Relaxed structures: In2CoF4

In In2CoF4, every Co atom was replaced by Fe, Ni or Zn. Each began in the structure of In2CoF4, and the atoms and the lattice relaxed within its symmetry.

In2CoF4 (I4/mmm), spin-polarized, unstable to distortion according to a learned potential, relaxed in PBEsol:
{"group": "I4/mmm", "cell": {"a": 4.02, "c": 13.912}, "sites": [["Co", "2a", 0, 0, 0], ["F", "4c", 0, 0.5, 0], ["F", "4e", 0, 0, 0.1448], ["In", "4e", 0, 0, 0.3495]]}

In2FeF4 (I4/mmm), spin-polarized, unstable to distortion according to a learned potential, relaxed in PBEsol:
{"group": "I4/mmm", "cell": {"a": 4.072, "c": 13.811}, "sites": [["F", "4c", 0, 0.5, 0], ["F", "4e", 0, 0, 0.1484], ["Fe", "2a", 0, 0, 0], ["In", "4e", 0, 0, 0.3476]]}

In2NiF4 (I4/mmm), spin-polarized, not the ground state, unstable to distortion according to a learned potential, relaxed in PBEsol:
{"group": "I4/mmm", "cell": {"a": 4.006, "c": 13.884}, "sites": [["F", "4c", 0, 0.5, 0], ["F", "4e", 0, 0, 0.1423], ["In", "4e", 0, 0, 0.3506], ["Ni", "2a", 0, 0, 0]]}

In2ZnF4 (I4/mmm), unstable to distortion according to a learned potential, relaxed in PBEsol:
{"group": "I4/mmm", "cell": {"a": 4.073, "c": 13.762}, "sites": [["F", "4c", 0, 0.5, 0], ["F", "4e", 0, 0, 0.1454], ["In", "4e", 0, 0, 0.3504], ["Zn", "2a", 0, 0, 0]]}
